Relaxed structures: Al6AsSb5

Films of Al6AsSb5 with (100) faces were cut to different thicknesses. Each has the bulk's composition, and bare surfaces. Indices refer to the conventional cell of the ordered crystal (C2). On the cubic axes of the simpler crystal in which As and Sb aren't told apart, (100) is of the type {110}. The in-plane lattice was held at the bulk's, and all atoms relaxed.

Al6AsSb5 (C2), relaxed in PBEsol:
{"group": "C2", "cell": {"a": 13.581, "b": 6.067, "c": 8.604, "beta": 108.44}, "sites": [["Al", "4c", 0.001, 0.9878, 0.7625], ["Al", "4c", 0.1583, 0.5163, 0.0779], ["Al", "4c", 0.1656, 0.4953, 0.5838], ["As", "2a", 0, 0.7515, 0], ["Sb", "2b", 0, 0.7518, 0.5], ["Sb", "4c", 0.1652, 0.2495, 0.3275], ["Sb", "4c", 0.1666, 0.2494, 0.8383]]}

The (100) surface of Al6AsSb5 (C2), 6.4 Å film, relaxed in HSE06:
12
Lattice="6.0811 0 0 0 8.6165 0 0 0 17.2939" pbc="T T F"
Sb 4.544 4.377 6.251
Sb 4.544 8.555 6.251
Al 5.781 2.158 6.964
Al 5.961 6.466 7.016
Sb 1.758 2.158 8.647
Al 3.262 4.428 8.647
As 1.747 6.466 8.647
Al 3.262 8.504 8.647
Al 5.781 2.158 10.33
Al 5.961 6.466 10.277
Sb 4.544 4.377 11.043
Sb 4.544 8.555 11.043

The (100) surface of Al6AsSb5 (C2), 6.4 Å film, relaxed in PBEsol:
12
Lattice="6.0672 0 0 0 8.6038 0 0 0 17.2939" pbc="T T F"
Sb 4.522 4.37 6.235
Sb 4.522 8.543 6.235
Al 5.741 2.155 7.028
Al 5.923 6.456 7.061
Sb 1.783 2.155 8.647
Al 3.309 4.436 8.647
As 1.755 6.456 8.647
Al 3.309 8.477 8.647
Al 5.923 6.456 10.233
Al 5.741 2.154 10.266
Sb 4.522 4.37 11.059
Sb 4.522 8.542 11.059

The (100) surface of Al6AsSb5 (C2), 6.4 Å film, relaxed in r2SCAN:
12
Lattice="6.087 0 0 0 8.626 0 0 0 17.2939" pbc="T T F"
Sb 4.55 4.382 6.248
Sb 4.55 8.564 6.248
Al 5.787 2.16 6.957
Al 5.971 6.473 7.011
Sb 1.755 2.16 8.647
Al 3.262 4.434 8.647
As 1.746 6.473 8.647
Al 3.262 8.512 8.647
Al 5.787 2.16 10.337
Al 5.971 6.473 10.283
Sb 4.55 4.382 11.046
Sb 4.55 8.564 11.046

The (100) surface of Al6AsSb5 (C2), 12.9 Å film, relaxed in HSE06:
24
Lattice="6.0811 0 0 0 8.6165 0 0 0 23.7358" pbc="T T F"
Sb 4.492 8.542 6.234
Sb 4.491 4.392 6.25
Al 5.639 2.156 7.05
Al 5.841 6.47 7.148
Al 3.089 4.424 8.534
Al 3.109 8.51 8.529
Sb 1.651 2.153 8.631
As 1.647 6.473 8.71
Sb 4.646 4.349 10.726
Sb 4.641 8.585 10.741
Al 0.086 2.165 10.794
Al 0.195 6.461 10.754
Al 3.127 0 12.942
Sb 1.601 2.196 12.994
Al 3.236 4.321 12.982
Sb 1.605 6.432 13.01
As 4.688 4.308 15.026
Sb 4.692 0.012 15.105
Al 0.069 2.271 15.207
Al 0.048 6.357 15.202
Al 2.8 4.311 16.587
Al 2.598 0.009 16.686
Sb 1.451 2.24 17.502
Sb 1.45 6.389 17.486

The (100) surface of Al6AsSb5 (C2), 12.9 Å film, relaxed in PBEsol:
24
Lattice="6.0672 0 0 0 8.6038 0 0 0 23.7358" pbc="T T F"
Sb 4.475 8.527 6.235
Sb 4.475 4.387 6.253
Al 5.6 2.152 7.099
Al 5.807 6.461 7.192
Al 3.086 4.421 8.535
Al 3.112 8.494 8.533
Sb 1.66 2.148 8.636
As 1.652 6.466 8.721
Sb 4.64 4.345 10.72
Sb 4.635 8.57 10.743
Al 0.09 2.161 10.793
Al 0.205 6.451 10.759
Al 3.124 0.001 12.943
Sb 1.601 2.195 12.993
Al 3.238 4.314 12.977
Sb 1.606 6.421 13.016
As 4.685 4.3 15.015
Sb 4.693 0.014 15.1
Al 0.079 2.272 15.203
Al 0.053 6.344 15.201
Al 2.774 4.304 16.544
Al 2.566 0.01 16.637
Sb 1.442 2.239 17.5
Sb 1.442 6.378 17.483

The (100) surface of Al6AsSb5 (C2), 12.9 Å film, relaxed in r2SCAN:
24
Lattice="6.087 0 0 0 8.626 0 0 0 23.7358" pbc="T T F"
Sb 4.494 4.396 6.246
Sb 4.496 8.552 6.23
Al 5.648 2.158 7.033
Al 5.852 6.477 7.13
Al 3.09 4.431 8.534
Al 3.11 8.517 8.528
Sb 1.651 2.155 8.621
As 1.646 6.48 8.699
Sb 4.65 4.355 10.729
Al 0.197 6.467 10.747
Sb 4.645 8.594 10.744
Al 0.084 2.167 10.79
Al 3.128 0 12.946
Sb 1.602 2.2 12.992
Al 3.241 4.326 12.989
Sb 1.606 6.438 13.007
As 4.69 4.313 15.037
Sb 4.695 0.012 15.115
Al 0.067 2.276 15.208
Al 0.046 6.362 15.202
Al 2.809 4.316 16.605
Al 2.605 0.009 16.703
Sb 1.453 2.241 17.506
Sb 1.451 6.397 17.49

The (100) surface of Al6AsSb5 (C2), 19.3 Å film, relaxed in HSE06:
36
Lattice="6.0811 0 0 0 8.6165 0 0 0 30.1778" pbc="T T F"
Sb 4.459 8.542 6.225
Sb 4.453 4.392 6.258
Al 5.609 2.155 7.038
Al 5.812 6.471 7.135
Al 3.059 4.424 8.547
Al 3.083 8.511 8.526
Sb 1.623 2.153 8.613
As 1.617 6.474 8.695
Al 0.157 6.457 10.729
Sb 4.61 8.587 10.742
Al 0.051 2.168 10.768
Sb 4.607 4.348 10.75
Al 3.081 0.001 12.939
Sb 1.581 2.203 12.955
Al 3.208 4.321 13.029
Sb 1.589 6.427 12.965
Sb 4.627 0.007 15.089
Al 6.066 2.264 15.091
As 4.628 4.315 15.089
Al 6.066 6.367 15.087
Al 3.208 4.31 17.149
Al 3.081 0.013 17.239
Sb 1.589 2.203 17.213
Sb 1.581 6.428 17.223
Sb 4.61 0.044 19.436
Al 0.157 2.174 19.449
Sb 4.607 4.283 19.427
Al 0.051 6.463 19.409
As 1.617 2.156 21.483
Al 3.059 4.207 21.631
Sb 1.623 6.478 21.564
Al 3.083 0.12 21.652
Al 5.812 2.159 23.042
Al 5.609 6.476 23.14
Sb 4.453 4.238 23.92
Sb 4.459 0.089 23.952

The (100) surface of Al6AsSb5 (C2), 19.3 Å film, relaxed in PBEsol:
36
Lattice="6.0672 0 0 0 8.6038 0 0 0 30.1778" pbc="T T F"
Sb 4.441 8.526 6.231
Sb 4.435 4.388 6.27
Al 5.568 2.15 7.091
Al 5.779 6.463 7.183
Al 3.087 8.494 8.536
Sb 1.631 2.147 8.621
Al 3.056 4.421 8.559
As 1.621 6.467 8.712
Al 0.163 6.447 10.738
Al 0.054 2.164 10.769
Sb 4.598 4.343 10.755
Sb 4.602 8.572 10.752
Al 3.074 0.002 12.943
Sb 1.579 2.202 12.956
Al 3.208 4.314 13.033
Sb 1.589 6.415 12.974
Sb 4.62 0.007 15.089
Al 6.051 2.263 15.088
As 4.62 4.309 15.089
Al 6.051 6.355 15.09
Al 3.208 4.304 17.145
Al 3.074 0.012 17.235
Sb 1.589 2.203 17.204
Sb 1.579 6.416 17.222
Sb 4.602 0.046 19.426
Al 0.163 2.171 19.44
Sb 4.598 4.275 19.422
Al 0.054 6.454 19.409
As 1.621 2.151 21.465
Al 3.087 0.124 21.642
Al 3.056 4.197 21.619
Sb 1.631 6.471 21.557
Al 5.779 2.155 22.995
Al 5.568 6.468 23.087
Sb 4.441 0.092 23.946
Sb 4.435 4.23 23.908

The (100) surface of Al6AsSb5 (C2), 19.3 Å film, relaxed in r2SCAN:
36
Lattice="6.087 0 0 0 8.626 0 0 0 30.1778" pbc="T T F"
Sb 4.458 4.397 6.25
Sb 4.465 8.552 6.217
Al 5.618 2.158 7.019
Al 5.823 6.478 7.116
Al 3.06 4.431 8.542
Al 3.084 8.518 8.52
Sb 1.622 2.155 8.602
As 1.616 6.481 8.683
Sb 4.611 4.354 10.748
Al 0.159 6.464 10.721
Sb 4.614 8.595 10.739
Al 0.049 2.171 10.763
Al 3.084 0.001 12.938
Sb 1.582 2.205 12.953
Al 3.213 4.326 13.03
Sb 1.59 6.433 12.962
Sb 4.633 0.007 15.089
Al 6.07 2.269 15.091
As 4.633 4.32 15.089
Al 6.07 6.372 15.087
Al 3.213 4.314 17.148
Al 3.084 0.014 17.24
Sb 1.59 2.207 17.216
Sb 1.582 6.435 17.225
Sb 4.614 0.046 19.438
Sb 4.611 4.286 19.429
Al 0.049 6.47 19.415
Al 0.159 2.176 19.457
As 1.616 2.159 21.495
Al 3.06 4.209 21.636
Sb 1.622 6.485 21.575
Al 3.084 0.122 21.658
Al 5.823 2.162 23.062
Al 5.618 6.483 23.159
Sb 4.458 4.244 23.928
Sb 4.465 0.088 23.961
